Relaxed structures: Ta6CN2

One point defect at a time was put into Ta6CN2: N vacancy (site 1 of 2); N vacancy (site 2 of 2); Ta vacancy. The perfect cell has 27 atoms. Its lattice was held, and the atoms relaxed.

A neutral N vacancy (site 2 of 2) in Ta6CN2 (P312), 27-atom cell, relaxed in PBEsol (VASP):
{"group": "R32", "cell": {"a": 9.177, "c": 14.72}, "sites": [["C", "9e", 0, 0.6654, 0.5], ["N", "6c", 0, 0, 0.3335], ["N", "9e", 0, 0.3353, 0.5], ["Ta", "18f", 0.1062, 0.553, 0.7474], ["Ta", "18f", 0.1088, 0.5537, 0.0823], ["Ta", "18f", 0.1104, 0.555, 0.4157]]}
